Relaxed structures: AlN

One point defect at a time was put into AlN: N vacancy; Al vacancy. The perfect cell has 54 atoms. Its lattice was held, and the atoms relaxed.

AlN (F-43m), relaxed in r2SCAN+D4:
{"group": "F-43m", "cell": {"a": 4.358}, "sites": [["Al", "4a", 0, 0, 0], ["N", "4d", 0.25, 0.25, 0.75]]}

A neutral N vacancy in AlN (F-43m), 54-atom cell, spin-polarized, relaxed in r2SCAN+D4:
{"group": "F-43m", "cell": {"a": 13.074}, "sites": [["Al", "4d", 0.25, 0.25, 0.75], ["Al", "16e", 0.0831, 0.0831, 0.4169], ["Al", "16e", 0.0832, 0.0832, 0.0832], ["Al", "24g", 0.0837, 0.25, 0.25], ["Al", "48h", 0.0831, 0.0831, 0.7501], ["N", "16e", 0.1666, 0.1666, 0.8334], ["N", "16e", 0.1667, 0.1667, 0.1667], ["N", "24f", 0, 0, 0.1666], ["N", "48h", 0.0001, 0.1667, 0.6667]]}

A neutral Al vacancy in AlN (F-43m), 54-atom cell, spin-polarized, relaxed in PBEsol:
{"group": "F-43m", "cell": {"a": 13.133}, "sites": [["Al", "16e", 0.1667, 0.1667, 0.3333], ["Al", "16e", 0.1667, 0.1667, 0.6667], ["Al", "24f", 0, 0, 0.3332], ["Al", "48h", 0.0017, 0.1671, 0.8329], ["N", "4d", 0.25, 0.25, 0.75], ["N", "16e", 0.0833, 0.0833, 0.4167], ["N", "16e", 0.0928, 0.0928, 0.0928], ["N", "24g", 0.0833, 0.25, 0.25], ["N", "48h", 0.0836, 0.0836, 0.7496]]}

A neutral Al vacancy in AlN (F-43m), 54-atom cell, spin-polarized, relaxed in r2SCAN+D4:
{"group": "F-43m", "cell": {"a": 13.074}, "sites": [["Al", "16e", 0.1667, 0.1667, 0.3333], ["Al", "16e", 0.1667, 0.1667, 0.6667], ["Al", "24f", 0, 0, 0.3332], ["Al", "48h", 0.0018, 0.1672, 0.8328], ["N", "4d", 0.25, 0.25, 0.75], ["N", "16e", 0.0833, 0.0833, 0.4167], ["N", "16e", 0.0921, 0.0921, 0.0921], ["N", "24g", 0.0831, 0.25, 0.25], ["N", "48h", 0.0836, 0.0836, 0.7496]]}
